Orthorhombic Mn2FeNi5 from first principles

This crystal was modelled from Mn2CoNi5 (Pmmm; itself made from MnNi3 by substitution) by replacing Co by Fe.

The geometry is from PBEsol (VASP, 500 eV cutoff) under symmetry constraints. Values from the machine-learned potential PET-OMat-S follow a separate relaxation.

Computing times, on virtual CPUs of a shared server
Method | k-points | One run
PBEsol (VASP) | 10×10×5 | 3.2 min on 6 CPUs
PET-OMat-S | n/a | under 1 s on 1 CPU
One run is the wall time to compute the 8-atom cell from scratch, at fixed geometry with those k-points, plus any analysis of its bands, orbitals and charges, which differs between methods.

The density of states is a broadened average over interpolated bands, and can be 20% or more from the value at the Fermi level itself. The formation energy's elemental references include antiferromagnetic fcc Mn. Bulk Mn2FeNi5 was computed with parallel spins. At its relaxed geometry under PBEsol, one antiparallel start ends within 15 meV per magnetic atom, so the true order is left open.

Orthorhombic, Pmmm (No. 47), with a = 3.499 Å, b = 3.510 Å, c = 7.028 Å
Mn 2q (0, 0, 0.251)
Fe 1b (1/2, 0, 0)
Ni 2t (1/2, 1/2, 0.252), 1e (0, 1/2, 0), 1g (0, 1/2, 1/2), 1d (1/2, 0, 1/2)

At 0 K, PET-OMat-S finds no imaginary vibration in a supercell of 32 atoms.

Property | PBEsol | PET-OMat-S
Formation energy (eV/atom) | −0.031 | −0.078
Spin moment per atom (μB) | 1.28 | n/a
Volume per atom (Å³) | 10.79 | 11.38
Bulk modulus (GPa) | n/a | 135
Density of states at E_F (states/eV per atom) | 1.10 | n/a

It has no band gap in PBEsol, and the states at the Fermi level are mainly Ni d and Mn d. The force field MEAM disagrees on the bulk modulus, giving 172 GPa.